Relaxed structures: Ti6RhCu

The Cu and Rh atoms of Ti6RhCu were arranged in different patterns on the sites that they share. All patterns used one cell of 16 atoms with 4 of these sites, and the atoms and the lattice relaxed.

Ti6RhCu (Pmmm), relaxed in r2SCAN (VASP):
{"group": "Pmmm", "cell": {"a": 3.028, "b": 6.053, "c": 6.895}, "sites": [["Cu", "1a", 0, 0, 0], ["Rh", "1e", 0, 0.5, 0], ["Ti", "1c", 0, 0, 0.5], ["Ti", "1g", 0, 0.5, 0.5], ["Ti", "4v", 0.5, 0.2507, 0.2313]]}

Ti6RhCu (Pmmm), relaxed in PBEsol (GPAW):
{"group": "Pmmm", "cell": {"a": 3.009, "b": 6.007, "c": 6.785}, "sites": [["Cu", "1a", 0, 0, 0], ["Rh", "1e", 0, 0.5, 0], ["Ti", "1c", 0, 0, 0.5], ["Ti", "1g", 0, 0.5, 0.5], ["Ti", "4v", 0.5, 0.2506, 0.2334]]}

Ti6RhCu (Cmmm), relaxed in r2SCAN (VASP):
{"group": "Cmmm", "cell": {"a": 6.024, "b": 13.954, "c": 3.007}, "sites": [["Cu", "2b", 0, 0.5, 0], ["Rh", "2a", 0, 0, 0], ["Ti", "4i", 0, 0.248, 0], ["Ti", "8q", 0.2487, 0.3845, 0.5]]}

Ti6RhCu (Cmmm), relaxed in PBEsol (GPAW):
{"group": "Cmmm", "cell": {"a": 5.978, "b": 13.732, "c": 2.987}, "sites": [["Cu", "2b", 0, 0.5, 0], ["Rh", "2a", 0, 0, 0], ["Ti", "4i", 0, 0.2479, 0], ["Ti", "8q", 0.2488, 0.3833, 0.5]]}
